Relaxed structures: CrCo4

Films of CrCo4 with (110) faces were cut to different thicknesses. Each has the bulk's composition, and bare surfaces. Indices refer to the conventional cell of the ordered crystal (I4/m). On the cubic axes of the simpler crystal in which Cr and Co aren't told apart, (110) is of the type {210}. The in-plane lattice was held at the bulk's, and all atoms relaxed.

The (110) surface of CrCo4 (I4/m), 3.9 Å film, spin-polarized, relaxed in PBEsol (doubtful):
5
Lattice="4.2358 0 0 -1.3954 3.1423 0 0 0 16.099" pbc="T T F"
Co 2.159 2.84 6.605
Co 1.415 0.628 7.312
Cr -0.698 1.571 8.05
Co 1.425 2.514 8.787
Co 0.682 0.303 9.494

The (110) surface of CrCo4 (I4/m), 3.9 Å film, spin-polarized, relaxed in r2SCAN (doubtful):
5
Lattice="4.355 0.0076 0 -1.429 3.218 0 0 0 16.099" pbc="T T F"
Co 2.061 2.841 6.664
Co 1.381 0.613 7.145
Cr -0.715 1.609 8.05
Co 1.545 2.613 8.954
Co 0.865 0.384 9.435

The (110) surface of CrCo4 (I4/m), 7.7 Å film, spin-polarized, relaxed in PBEsol (doubtful):
10
Lattice="4.2358 0 0 -1.3954 3.1423 0 0 0 19.9703" pbc="T T F"
Co 2.136 2.829 6.608
Co 1.392 0.618 7.3
Cr -0.695 1.572 8.042
Co 1.415 2.509 8.813
Co 0.709 0.315 9.606
Co 2.829 1.256 10.365
Co 0.728 2.204 11.157
Cr 2.837 3.141 11.929
Co 2.146 0.953 12.67
Co 0.007 1.884 13.362

The (110) surface of CrCo4 (I4/m), 7.7 Å film, spin-polarized, relaxed in r2SCAN (doubtful):
10
Lattice="4.355 0.0076 0 -1.429 3.218 0 0 0 19.9703" pbc="T T F"
Co 2.112 2.864 6.56
Co 1.42 0.631 7.098
Cr -0.684 1.623 7.959
Co 1.511 2.597 8.843
Co 0.766 0.34 9.568
Co 2.874 1.276 10.403
Co 0.701 2.237 11.127
Cr 2.895 3.212 12.012
Co 2.22 0.986 12.872
Co 0.099 1.97 13.41

The (110) surface of CrCo4 (I4/m), 11.6 Å film, spin-polarized, relaxed in PBEsol (doubtful):
15
Lattice="4.2358 0 0 -1.3954 3.1423 0 0 0 23.8415" pbc="T T F"
Co 2.148 2.835 6.61
Co 1.395 0.62 7.303
Cr -0.691 1.574 8.037
Co 1.416 2.51 8.816
Co 0.718 0.319 9.603
Co 2.834 1.259 10.365
Co 0.719 2.2 11.149
Cr 0 0 11.921
Co 2.122 0.942 12.693
Co 0.006 1.884 13.476
Co 2.123 2.824 14.239
Co 1.424 0.632 15.026
Cr 3.531 1.568 15.804
Co 1.445 2.523 16.538
Co 0.692 0.307 17.231

The (110) surface of CrCo4 (I4/m), 11.6 Å film, spin-polarized, relaxed in r2SCAN (doubtful):
15
Lattice="4.355 0.0076 0 -1.429 3.218 0 0 0 23.8415" pbc="T T F"
Co 2.055 2.839 6.477
Co 1.358 0.603 7.027
Cr 3.602 1.6 7.906
Co 1.443 2.567 8.768
Co 0.763 0.339 9.524
Co 2.902 1.289 10.328
Co 0.743 2.256 11.087
Cr 0 0 11.921
Co 2.183 0.969 12.755
Co 0.024 1.937 13.513
Co 2.163 2.887 14.317
Co 1.483 0.659 15.074
Cr -0.676 1.626 15.936
Co 1.568 2.623 16.814
Co 0.871 0.387 17.365
